Magnetic moments of DyCrTeO6 (P-31c)

The starting structure is Materials Project mp-1105344.

Method
VASP relaxed the atoms and the lattice in PBE+U, with PBE PAW potentials (O, Cr_pv, Te, Dy_3), a 520 eV cutoff, Gaussian smearing of 0.05 eV, U = 3.7 eV on Cr d and 5×5×2 k-points along the computed cell's own vectors. r2SCAN was run once at that geometry, with no U, from the same starting spins. Its potential for Cr has the 3p shell in the core. The spins are collinear and spin–orbit coupling is left out, so no moment has an orbital part. An atom's moment is the part within a sphere round it, so the atoms' moments needn't add up to the cell's. In a test, such moments on V to Ni lay typically 0.2 to 0.4 μB from measured ordered moments. In a test, a search of spin orders like the one below ended with antiparallel spins for three in four known antiferromagnets, and with parallel ones for seven in eight ferromagnets.

Computing times, on virtual CPUs of a shared server
Method | k-points | Work | Runs | Total CPU time
PBE+U (VASP) | 5×5×2 | 1 cell of 18 atoms, relaxed | 3 | 21 min
r2SCAN (VASP) | 5×5×2 | 1 cell of 18 atoms, fixed geometry | 1 | 14 min
A total includes any relaxation, mostly from another method's geometry, and further runs for band edges, spin states, other properties or references, whose cells and meshes can differ.

The 4f electrons of Dy are frozen in the core, as in Dy³⁺, so no computed moment includes theirs. By Hund's rules the free ion has 10 μB, from spin and orbit together, and a crystal's field can lower that. The PBE+U formation energy is against the pure elements, each relaxed by the same method but with no U on Cr. It includes the fitted corrections of Wang et al. (2021) that the Materials Project uses: −0.687 eV for each O and −1.999 eV for each Cr. In a test on known compounds, such values lay typically 0.05 eV per atom from measured enthalpies, and over 0.18 in one case of ten. It doesn't show whether the crystal is stable against other compounds.

Structure
The crystal is trigonal (P-31c). Its 18-atom cell in JSON:
{"lattice_angstrom": [[5.1866, 0.0, 0.0], [-2.5933, 4.4917, 0.0], [0.0, 0.0, 9.8035]], "species": ["O", "O", "O", "O", "O", "O", "O", "O", "O", "O", "O", "O", "Cr", "Cr", "Te", "Te", "Dy", "Dy"], "fractional": [[0.6451, 0.6355, 0.3606], [0.9903, 0.3549, 0.3606], [0.3645, 0.0097, 0.3606], [0.3549, 0.3645, 0.6394], [0.0097, 0.6451, 0.6394], [0.6355, 0.9903, 0.6394], [0.3645, 0.3549, 0.1394], [0.9903, 0.6355, 0.1394], [0.6451, 0.0097, 0.1394], [0.6355, 0.6451, 0.8606], [0.0097, 0.3645, 0.8606], [0.3549, 0.9903, 0.8606], [0.3333, 0.6667, 0.25], [0.6667, 0.3333, 0.75], [0.3333, 0.6667, 0.75], [0.6667, 0.3333, 0.25], [0.0, 0.0, 0.5], [0.0, 0.0, 0.0]]}

Spin moments in μB, without the 4f electrons of Dy, in the same order of atoms:
PBE+U: −0.01 −0.01 −0.01 −0.01 −0.01 −0.01 −0.01 −0.01 −0.01 −0.01 −0.01 −0.01 2.92 2.92 0.02 0.02 0.01 0.01
r2SCAN: 0.00 0.00 0.00 0.00 0.00 0.00 0.00 0.00 0.00 0.00 0.00 0.00 2.85 2.85 0.03 0.03 0.01 0.01

Results
Net spin moment of the 18-atom cell, without the 4f electrons of Dy: PBE+U gives 6.00 μB, r2SCAN gives 6.00 μB
Formation energy: PBE+U gives −2.547 eV/atom
Volume: PBE+U gives 12.69 Å³ per atom

In PBE+U the state given has parallel spins, and a gap at the computed k-points. Its spins started with sizes of 4 μB on Cr. The crystal was first relaxed from a start with parallel spins, and one other pattern of signs was then tried at that geometry. The first state is the one given. The other had antiparallel spins that cancel, and lay within 1 meV per atom of Cr of it, above or below. So small a difference leaves the true order open. The relaxation kept the symmetry of the atoms and their starting spins. Any distortions of under 0.02 Å were then averaged out.